Computed properties of La6Ge2Se3S (C2)

This crystal was modelled from La3GeSe2 (Immm) by replacing 25% of the Se by S in an ordered pattern.

How was it computed?
The geometry is from r2SCAN (500 eV cutoff) under symmetry constraints. Values from the hybrid HSE06 and PBEsol follow a separate relaxation.

Computing times, on virtual CPUs of a shared AMD EPYC server
Method | k-points | One run
r2SCAN | 6×6×5 | 2.6 min on 2 CPUs
PBEsol | 6×6×5 | 2.6 min on 1 CPU
HSE06 | 6×6×5 | 1.8 min on 12 CPUs
One run is the wall time to compute the 12-atom cell from scratch, at fixed geometry with those k-points, plus any analysis of its bands, orbitals and charges, which differs between methods.

The formation energy's elemental references include the S8 molecule. HSE06 tends to make a metal's bands too wide and its moments too large, so a GGA is often nearer to measurement. The density of states is a broadened average over interpolated bands, and can be 20% or more from the value at the Fermi level itself.

What does the calculation predict?
Property | r2SCAN | HSE06 | PBEsol
Formation energy (eV/atom) | −1.947 | −1.903 | −1.709
Volume per atom (Å³) | 28.99 | 28.68 | 27.68
Bulk modulus (GPa) | n/a | n/a | 71
Density of states within 0.4 eV of E_F (states/eV per atom) | 0.35 | 0.28 | 0.39
Shear modulus (GPa) | n/a | n/a | 39
Debye temperature from elasticity (K) | n/a | n/a | 275

It has no band gap in r2SCAN, and the states at the Fermi level are mainly La d. It has none in HSE06 either. The machine-learned potential PET-OMAD-S disagrees on the shear modulus, giving 20 GPa.

What is known of its stability?
At 0 K, r2SCAN finds no imaginary vibration at the zone centre.

Where are the atoms?
Monoclinic, C2 (No. 5), with a = 7.519 Å, b = 13.028 Å, c = 7.517 Å, β = 109.1°
Ge 2b (0, 0.2501, 1/2), 2a (0, 0.7487, 0)
S 2b (0, 0.9165, 1/2)
Se 2a (0, 0.4175, 0), 2b (0, 0.5825, 1/2), 2a (0, 0.0843, 0)
La 4c (0.253, 0.2526, 0.253), 4c (0.247, 0.0863, 0.747), 4c (0.245, 0.9113, 0.253)